Computed properties of ZnHgF2I2 (R-3m)

This crystal was derived from CdHgF2I2 (R-3m; itself made from CdF2 by substitution) by replacing Cd by Zn.

PBEsol: plane-wave DFT (Quantum ESPRESSO), gave the structure
PET-MAD-S 1.6+D3(BJ): machine-learned potential, relaxed for itself

Computing times, on virtual CPUs of a shared server
Method | k-points | One run
PBEsol (Quantum ESPRESSO) | 7×7×7 | 5 min on 2 CPUs
PET-MAD-S 1.6+D3(BJ) | n/a | under 1 s on 1 CPU
One run is the wall time to compute the 6-atom cell from scratch, at fixed geometry with those k-points, plus any analysis of its bands, orbitals and charges, which differs between methods.

A machine-learned potential finds that this structure, once disturbed, distorts and gains at least 262 meV per atom. The formation energy's elemental references include the I2 molecule.

The crystal is trigonal (R-3m). Its primitive cell in POSCAR format:
ZnHgF2I2
1.0
-1.8917 3.2765 0
1.8917 3.2765 0
-1.8917 -1.0922 -10.13
F Zn I Hg
2 1 2 1
Direct
0.1456 0.7088 0.5632
0.8544 0.2912 0.4368
0.5 0 0.5
0.3976 0.2048 0.8072
0.6024 0.7952 0.1928
0 0 0

Zn has 6 F at 2.28 and 2 I at 3.11 Å; Hg has 6 I at 2.93 Å.

Property | Method and value
Formation energy (eV/atom) | PBEsol gives −1.039, PET-MAD-S 1.6+D3(BJ) gives −1.199
Volume per atom (Å³) | PBEsol gives 20.93, PET-MAD-S 1.6+D3(BJ) gives 21.65

It has no band gap in PBEsol.

At 0 K, PET-MAD-S 1.6+D3(BJ) finds it unstable against strain.